Relaxed structures: Mg2Cd2ZnSe5

In Mg2Cd2ZnSe5, every Cd atom was replaced by Hg or Pb. Each began in the structure of Mg2Cd2ZnSe5, and the atoms and the lattice relaxed within its symmetry.

Mg2Cd2ZnSe5 (Imm2), relaxed in PBEsol (VASP):
{"group": "Imm2", "cell": {"a": 4.193, "b": 4.198, "c": 29.723}, "sites": [["Cd", "2a", 0, 0, 0.5983], ["Cd", "2a", 0, 0, 0.8039], ["Mg", "2a", 0, 0, 0.2011], ["Mg", "2a", 0, 0, 0.9956], ["Se", "2b", 0, 0.5, 0.045], ["Se", "2b", 0, 0.5, 0.2506], ["Se", "2b", 0, 0.5, 0.4456], ["Se", "2b", 0, 0.5, 0.6515], ["Se", "2b", 0, 0.5, 0.8571], ["Zn", "2a", 0, 0, 0.4013]]}

Mg2Cd2ZnSe5 (Imm2), relaxed in r2SCAN-L (VASP):
{"group": "Imm2", "cell": {"a": 4.21, "b": 4.215, "c": 29.932}, "sites": [["Cd", "2a", 0, 0, 0.5982], ["Cd", "2a", 0, 0, 0.8036], ["Mg", "2a", 0, 0, 0.2008], ["Mg", "2a", 0, 0, 0.9956], ["Se", "2b", 0, 0.5, 0.0439], ["Se", "2b", 0, 0.5, 0.2492], ["Se", "2b", 0, 0.5, 0.4468], ["Se", "2b", 0, 0.5, 0.6522], ["Se", "2b", 0, 0.5, 0.8576], ["Zn", "2a", 0, 0, 0.4021]]}

Mg2Hg2ZnSe5 (Imm2), relaxed in r2SCAN (VASP):
{"group": "Imm2", "cell": {"a": 4.231, "b": 4.238, "c": 29.862}, "sites": [["Hg", "2a", 0, 0, 0.5982], ["Hg", "2a", 0, 0, 0.804], ["Mg", "2a", 0, 0, 0.201], ["Mg", "2a", 0, 0, 0.9953], ["Se", "2b", 0, 0.5, 0.0435], ["Se", "2b", 0, 0.5, 0.2493], ["Se", "2b", 0, 0.5, 0.4461], ["Se", "2b", 0, 0.5, 0.6525], ["Se", "2b", 0, 0.5, 0.8582], ["Zn", "2a", 0, 0, 0.4019]]}

Mg2Hg2ZnSe5 (Imm2), relaxed in r2SCAN-L (VASP):
{"group": "Imm2", "cell": {"a": 4.238, "b": 4.247, "c": 29.992}, "sites": [["Hg", "2b", 0, 0.5, 0.598], ["Hg", "2b", 0, 0.5, 0.8039], ["Mg", "2b", 0, 0.5, 0.2008], ["Mg", "2b", 0, 0.5, 0.9951], ["Se", "2a", 0, 0, 0.0425], ["Se", "2a", 0, 0, 0.2483], ["Se", "2a", 0, 0, 0.4467], ["Se", "2a", 0, 0, 0.653], ["Se", "2a", 0, 0, 0.859], ["Zn", "2b", 0, 0.5, 0.4027]]}

Mg2Pb2ZnSe5 (Imm2), unstable to distortion according to a learned potential, relaxed in r2SCAN (VASP):
{"group": "Imm2", "cell": {"a": 4.301, "b": 4.313, "c": 32.596}, "sites": [["Mg", "2b", 0, 0.5, 0.0097], ["Mg", "2b", 0, 0.5, 0.7992], ["Pb", "2b", 0, 0.5, 0.1939], ["Pb", "2b", 0, 0.5, 0.4045], ["Se", "2a", 0, 0, 0.0533], ["Se", "2a", 0, 0, 0.2554], ["Se", "2a", 0, 0, 0.4659], ["Se", "2a", 0, 0, 0.6322], ["Se", "2a", 0, 0, 0.8431], ["Zn", "2b", 0, 0.5, 0.5928]]}

Mg2Pb2ZnSe5 (Imm2), unstable to distortion according to a learned potential, relaxed in r2SCAN-L (VASP):
{"group": "Imm2", "cell": {"a": 4.295, "b": 4.308, "c": 32.613}, "sites": [["Mg", "2a", 0, 0, 0.0096], ["Mg", "2a", 0, 0, 0.7993], ["Pb", "2a", 0, 0, 0.1941], ["Pb", "2a", 0, 0, 0.4045], ["Se", "2b", 0, 0.5, 0.0528], ["Se", "2b", 0, 0.5, 0.2559], ["Se", "2b", 0, 0.5, 0.4662], ["Se", "2b", 0, 0.5, 0.6323], ["Se", "2b", 0, 0.5, 0.8428], ["Zn", "2a", 0, 0, 0.5926]]}

Mg2Hg2ZnSe5 (Imm2), held on the lattice of Mg2Cd2ZnSe5, relaxed in PBEsol (VASP):
{"group": "Imm2", "cell": {"a": 4.193, "b": 4.198, "c": 29.723}, "sites": [["Hg", "2b", 0, 0.5, 0.5982], ["Hg", "2b", 0, 0.5, 0.8041], ["Mg", "2b", 0, 0.5, 0.2011], ["Mg", "2b", 0, 0.5, 0.9953], ["Se", "2a", 0, 0, 0.0441], ["Se", "2a", 0, 0, 0.25], ["Se", "2a", 0, 0, 0.4456], ["Se", "2a", 0, 0, 0.652], ["Se", "2a", 0, 0, 0.858], ["Zn", "2b", 0, 0.5, 0.4017]]}

Mg2Hg2ZnSe5 (Imm2), held on the lattice of Mg2Cd2ZnSe5, relaxed in r2SCAN (VASP):
{"group": "Imm2", "cell": {"a": 4.21, "b": 4.213, "c": 29.887}, "sites": [["Hg", "2a", 0, 0, 0.5982], ["Hg", "2a", 0, 0, 0.8039], ["Mg", "2a", 0, 0, 0.201], ["Mg", "2a", 0, 0, 0.9953], ["Se", "2b", 0, 0.5, 0.0435], ["Se", "2b", 0, 0.5, 0.2492], ["Se", "2b", 0, 0.5, 0.4462], ["Se", "2b", 0, 0.5, 0.6525], ["Se", "2b", 0, 0.5, 0.8582], ["Zn", "2a", 0, 0, 0.4019]]}

Mg2Hg2ZnSe5 (Imm2), held on the lattice of Mg2Cd2ZnSe5, relaxed in r2SCAN-L (VASP):
{"group": "Imm2", "cell": {"a": 4.211, "b": 4.216, "c": 29.919}, "sites": [["Hg", "2a", 0, 0, 0.598], ["Hg", "2a", 0, 0, 0.8039], ["Mg", "2a", 0, 0, 0.2008], ["Mg", "2a", 0, 0, 0.9951], ["Se", "2b", 0, 0.5, 0.0425], ["Se", "2b", 0, 0.5, 0.2483], ["Se", "2b", 0, 0.5, 0.4468], ["Se", "2b", 0, 0.5, 0.6531], ["Se", "2b", 0, 0.5, 0.859], ["Zn", "2a", 0, 0, 0.4026]]}
